Crystal record: Y2BiAlO6 (Fm-3m)

Y2BiAlO6 was built from La2FeAlO6 (Fm-3m; itself made from LaAlO3 by substitution) by replacing La by Y, then replacing Fe by Bi.

Method
Structure relaxed by PBE in the program Quantum ESPRESSO. Also run on that structure: LAK (VASP). Relaxed separately: the machine-learned potential PET-OMat-S.

Computing times, on virtual CPUs of a shared server
Method | k-points | One run
PBE (Quantum ESPRESSO) | 8×8×8 | 2.5 min on 2 CPUs
LAK (VASP) | 8×8×8 | not given
PET-OMat-S | n/a | under 1 s on 1 CPU
One run is the wall time to compute the 10-atom cell from scratch, at fixed geometry with those k-points, plus any analysis of its bands, orbitals and charges, which differs between methods.

A machine-learned potential finds that this structure, once disturbed, distorts and gains at least 560 meV per atom. Spin-orbit coupling is left out of the properties listed below, though the crystal holds Bi.

Properties
Property | Method and value
Band gap (eV) | PBE gives 0.33, LAK gives 0.57
Formation energy (eV/atom) | PBE gives −2.134
Volume per atom (Å³) | PBE gives 13.51, PET-OMat-S gives 13.53

In PBE the gap is indirect; the valence edge is mainly O p and Bi s; the conduction edge is mainly Y d.

Stability
At 0 K, PET-OMat-S finds it unstable, with imaginary vibration at the zone centre (down to 325i cm⁻¹).

Structure
The crystal is cubic (Fm-3m). Its primitive cell in POSCAR format:
Y2BiAlO6
1.0
0 4.0722 4.0722
4.0722 0 4.0722
4.0722 4.0722 0
O Al Bi Y
6 1 1 2
Direct
0.2274 0.7726 0.2274
0.2274 0.2274 0.7726
0.7726 0.2274 0.2274
0.7726 0.2274 0.7726
0.7726 0.7726 0.2274
0.2274 0.7726 0.7726
0 0 0
0.5 0.5 0.5
0.25 0.25 0.25
0.75 0.75 0.75

Al has 6 O at 1.85 Å; Bi has 6 O at 2.22 Å.